Computed properties of BaZn2Sb2 (P4/nmm)

The starting structure is a calculated one from the Open Quantum Materials Database.

r2SCAN: meta-GGA DFT (our DFT code), gave the structure
PBEsol: plane-wave DFT (our DFT code), relaxed for itself
PET-OMat-S: machine-learned potential, relaxed for itself

Computing times, on virtual CPUs of a shared Intel Xeon server
Method | k-points | One run
r2SCAN (our DFT code) | 6×6×3 | 3.5 min on 1 CPU
r2SCAN (VASP) | 6×6×3 | not given
PBEsol (our DFT code) | 6×6×3 | 77 s on 1 CPU
r2SCAN+SOC (our DFT code) | 6×6×3 | 4.3 min on 2 CPUs
HSE06 (our DFT code) | 6×6×3 | 2.7 min on 6 CPUs
PET-OMat-S | n/a | under 1 s on 1 CPU
One run is the wall time to compute the 10-atom cell from scratch, at fixed geometry with those k-points, plus any analysis of its bands, orbitals and charges, which differs between methods.

The density of states is a broadened average over interpolated bands, and can be 20% or more from the value at the Fermi level itself.

Tetragonal, P4/nmm (No. 129, origin choice 1), with a = 5.111 Å, c = 10.169 Å
Zn 2a (0, 0, 0), 2c (0, 1/2, 0.3893)
Sb 2b (0, 0, 1/2), 2c (0, 1/2, 0.1229)
Ba 2c (1/2, 0, 0.2484)

Property | Method and value
Formation energy (eV/atom) | r2SCAN gives −0.553, PBEsol gives −0.476, PET-OMat-S gives −0.459
Volume per atom (Å³) | r2SCAN gives 26.57, PBEsol gives 25.55, PET-OMat-S gives 27.42
Bulk modulus (GPa) | PBEsol gives 51, PET-OMat-S gives 44
Density of states at E_F (states/eV per atom) | r2SCAN gives 0.32, PBEsol gives 0.35
Highest phonon at Γ (cm⁻¹) | PBEsol gives 176, PET-OMat-S gives 158

It has no band gap in r2SCAN. It has none in HSE06 either. With 8×8×4 k-points in place of 6×6×3, r2SCAN gives a density of states at E_F of 0.28 states/eV per atom.

A sample of this composition has been made, with a cell that fits Pnma (Brechtel et al., 1979).

At 0 K, PBEsol finds no imaginary vibration at the zone centre.